Relaxed structures: SrHCl

In SrHCl, every Sr atom was replaced by Ca or Ba. Each began in the structure of SrHCl, and the atoms and the lattice relaxed within its symmetry.

SrHCl (P4/nmm), relaxed in RPBE (VASP):
{"group": "P4/nmm", "origin": 2, "cell": {"a": 4.195, "c": 7.226}, "sites": [["Cl", "2c", 0.25, 0.25, 0.6523], ["H", "2a", 0.25, 0.75, 0], ["Sr", "2c", 0.25, 0.25, 0.1977]]}

SrHCl (P4/nmm), relaxed in r2SCAN+rVV10 (VASP):
{"group": "P4/nmm", "origin": 2, "cell": {"a": 4.084, "c": 6.94}, "sites": [["Cl", "2c", 0.25, 0.25, 0.6482], ["H", "2a", 0.25, 0.75, 0], ["Sr", "2c", 0.25, 0.25, 0.2029]]}

CaHCl (P4/nmm), relaxed in PBE (Quantum ESPRESSO) (doubtful):
{"group": "P4/nmm", "origin": 2, "cell": {"a": 3.739, "c": 7.774}, "sites": [["Ca", "2c", 0.25, 0.25, 0.1717], ["Cl", "2c", 0.25, 0.25, 0.6777], ["H", "2a", 0.25, 0.75, 0]]}

BaHCl (P4/nmm), relaxed in PBE (Quantum ESPRESSO):
{"group": "P4/nmm", "origin": 2, "cell": {"a": 4.425, "c": 7.283}, "sites": [["Ba", "2c", 0.25, 0.25, 0.2066], ["Cl", "2c", 0.25, 0.25, 0.6546], ["H", "2a", 0.25, 0.75, 0]]}

BaHCl (P4/nmm), relaxed in RPBE (VASP):
{"group": "P4/nmm", "origin": 2, "cell": {"a": 4.492, "c": 7.447}, "sites": [["Ba", "2c", 0.25, 0.25, 0.2044], ["Cl", "2c", 0.25, 0.25, 0.6544], ["H", "2a", 0.25, 0.75, 0]]}

BaHCl (P4/nmm), relaxed in r2SCAN+rVV10 (VASP):
{"group": "P4/nmm", "origin": 2, "cell": {"a": 4.373, "c": 7.167}, "sites": [["Ba", "2c", 0.25, 0.25, 0.2079], ["Cl", "2c", 0.25, 0.25, 0.6542], ["H", "2a", 0.25, 0.75, 0]]}

CaHCl (P4/nmm), held on the lattice of SrHCl, relaxed in PBE (Quantum ESPRESSO):
{"group": "P4/nmm", "origin": 2, "cell": {"a": 4.124, "c": 7.023}, "sites": [["Ca", "2c", 0.25, 0.25, 0.1847], ["Cl", "2c", 0.25, 0.25, 0.6602], ["H", "2a", 0.25, 0.75, 0]]}

CaHCl (P4/nmm), held on the lattice of SrHCl, relaxed in RPBE (VASP):
{"group": "P4/nmm", "origin": 2, "cell": {"a": 4.196, "c": 7.224}, "sites": [["Ca", "2c", 0.25, 0.25, 0.1744], ["Cl", "2c", 0.25, 0.25, 0.672], ["H", "2a", 0.25, 0.75, 0]]}

CaHCl (P4/nmm), held on the lattice of SrHCl, relaxed in r2SCAN+rVV10 (VASP):
{"group": "P4/nmm", "origin": 2, "cell": {"a": 4.084, "c": 6.941}, "sites": [["Ca", "2c", 0.25, 0.25, 0.1926], ["Cl", "2c", 0.25, 0.25, 0.6517], ["H", "2a", 0.25, 0.75, 0]]}
